Relaxed structures: MgZnHgTe3

Biaxial strain was applied to MgZnHgTe3 in the (001) plane. Positive strain is tensile. Indices refer to the conventional cell of the ordered crystal (Imm2). On the tetragonal axes of the simpler crystal in which Mg and Zn aren't told apart, (001) is of the type {001}. The atoms and the rest of the lattice relaxed, so that the only stress is the imposed one.

MgZnHgTe3 (Imm2), relaxed in AM05 (VASP):
{"group": "Imm2", "cell": {"a": 4.494, "b": 4.509, "c": 19.112}, "sites": [["Hg", "2a", 0, 0, 0.6628], ["Mg", "2a", 0, 0, 0.3371], ["Te", "2b", 0, 0.5, 0.252], ["Te", "2b", 0, 0.5, 0.5747], ["Te", "2b", 0, 0.5, 0.924], ["Zn", "2a", 0, 0, 0.9994]]}

MgZnHgTe3 (Imm2), -2% biaxial strain in the (001) plane, relaxed in r2SCAN (VASP):
{"group": "Imm2", "cell": {"a": 4.415, "b": 4.431, "c": 19.644}, "sites": [["Hg", "2b", 0, 0.5, 0.6631], ["Mg", "2b", 0, 0.5, 0.3372], ["Te", "2a", 0, 0, 0.253], ["Te", "2a", 0, 0, 0.5744], ["Te", "2a", 0, 0, 0.9233], ["Zn", "2b", 0, 0.5, 0.999]]}

MgZnHgTe3 (Imm2), -2% biaxial strain in the (001) plane, relaxed in PBEsol (GPAW):
{"group": "Imm2", "cell": {"a": 4.379, "b": 4.397, "c": 19.509}, "sites": [["Hg", "2a", 0, 0, 0.6626], ["Mg", "2a", 0, 0, 0.3372], ["Te", "2b", 0, 0.5, 0.2519], ["Te", "2b", 0, 0.5, 0.5745], ["Te", "2b", 0, 0.5, 0.9243], ["Zn", "2a", 0, 0, 0.9995]]}

MgZnHgTe3 (Imm2), -1% biaxial strain in the (001) plane, relaxed in r2SCAN (VASP):
{"group": "Imm2", "cell": {"a": 4.46, "b": 4.476, "c": 19.407}, "sites": [["Hg", "2b", 0, 0.5, 0.663], ["Mg", "2b", 0, 0.5, 0.3372], ["Te", "2a", 0, 0, 0.253], ["Te", "2a", 0, 0, 0.5744], ["Te", "2a", 0, 0, 0.9233], ["Zn", "2b", 0, 0.5, 0.9991]]}

MgZnHgTe3 (Imm2), -1% biaxial strain in the (001) plane, relaxed in PBEsol (GPAW):
{"group": "Imm2", "cell": {"a": 4.424, "b": 4.442, "c": 19.268}, "sites": [["Hg", "2a", 0, 0, 0.6626], ["Mg", "2a", 0, 0, 0.3372], ["Te", "2b", 0, 0.5, 0.252], ["Te", "2b", 0, 0.5, 0.5744], ["Te", "2b", 0, 0.5, 0.9243], ["Zn", "2a", 0, 0, 0.9995]]}

MgZnHgTe3 (Imm2), +1% biaxial strain in the (001) plane, relaxed in r2SCAN (VASP):
{"group": "Imm2", "cell": {"a": 4.55, "b": 4.566, "c": 18.921}, "sites": [["Hg", "2b", 0, 0.5, 0.663], ["Mg", "2b", 0, 0.5, 0.3372], ["Te", "2a", 0, 0, 0.2532], ["Te", "2a", 0, 0, 0.5743], ["Te", "2a", 0, 0, 0.9232], ["Zn", "2b", 0, 0.5, 0.9991]]}

MgZnHgTe3 (Imm2), +1% biaxial strain in the (001) plane, relaxed in PBEsol (GPAW):
{"group": "Imm2", "cell": {"a": 4.513, "b": 4.532, "c": 18.773}, "sites": [["Hg", "2a", 0, 0, 0.6626], ["Mg", "2a", 0, 0, 0.3372], ["Te", "2b", 0, 0.5, 0.2521], ["Te", "2b", 0, 0.5, 0.5743], ["Te", "2b", 0, 0.5, 0.9243], ["Zn", "2a", 0, 0, 0.9994]]}

MgZnHgTe3 (Imm2), +2% biaxial strain in the (001) plane, relaxed in r2SCAN (VASP):
{"group": "Imm2", "cell": {"a": 4.595, "b": 4.611, "c": 18.667}, "sites": [["Hg", "2a", 0, 0, 0.663], ["Mg", "2a", 0, 0, 0.3373], ["Te", "2b", 0, 0.5, 0.2534], ["Te", "2b", 0, 0.5, 0.5743], ["Te", "2b", 0, 0.5, 0.9232], ["Zn", "2a", 0, 0, 0.9988]]}

MgZnHgTe3 (Imm2), +2% biaxial strain in the (001) plane, relaxed in PBEsol (GPAW):
{"group": "Imm2", "cell": {"a": 4.558, "b": 4.577, "c": 18.517}, "sites": [["Hg", "2b", 0, 0.5, 0.6626], ["Mg", "2b", 0, 0.5, 0.3373], ["Te", "2a", 0, 0, 0.2522], ["Te", "2a", 0, 0, 0.5743], ["Te", "2a", 0, 0, 0.9243], ["Zn", "2b", 0, 0.5, 0.9993]]}

MgZnHgTe3 (Imm2), +2% biaxial strain in the (001) plane, relaxed in AM05 (VASP):
{"group": "Imm2", "cell": {"a": 4.584, "b": 4.6, "c": 18.628}, "sites": [["Hg", "2b", 0, 0.5, 0.6628], ["Mg", "2b", 0, 0.5, 0.3371], ["Te", "2a", 0, 0, 0.2522], ["Te", "2a", 0, 0, 0.5746], ["Te", "2a", 0, 0, 0.924], ["Zn", "2b", 0, 0.5, 0.9994]]}

MgZnHgTe3 (Imm2), +2% biaxial strain in the (001) plane, other dimensions held, relaxed in r2SCAN (VASP):
{"group": "Imm2", "cell": {"a": 4.595, "b": 4.611, "c": 19.168}, "sites": [["Hg", "2b", 0, 0.5, 0.663], ["Mg", "2b", 0, 0.5, 0.3371], ["Te", "2a", 0, 0, 0.2529], ["Te", "2a", 0, 0, 0.5745], ["Te", "2a", 0, 0, 0.9233], ["Zn", "2b", 0, 0.5, 0.9992]]}

MgZnHgTe3 (Imm2), +2% biaxial strain in the (001) plane, other dimensions held, relaxed in PBEsol (GPAW):
{"group": "Imm2", "cell": {"a": 4.558, "b": 4.577, "c": 19.023}, "sites": [["Hg", "2b", 0, 0.5, 0.6625], ["Mg", "2b", 0, 0.5, 0.3371], ["Te", "2a", 0, 0, 0.2518], ["Te", "2a", 0, 0, 0.5746], ["Te", "2a", 0, 0, 0.9244], ["Zn", "2b", 0, 0.5, 0.9995]]}
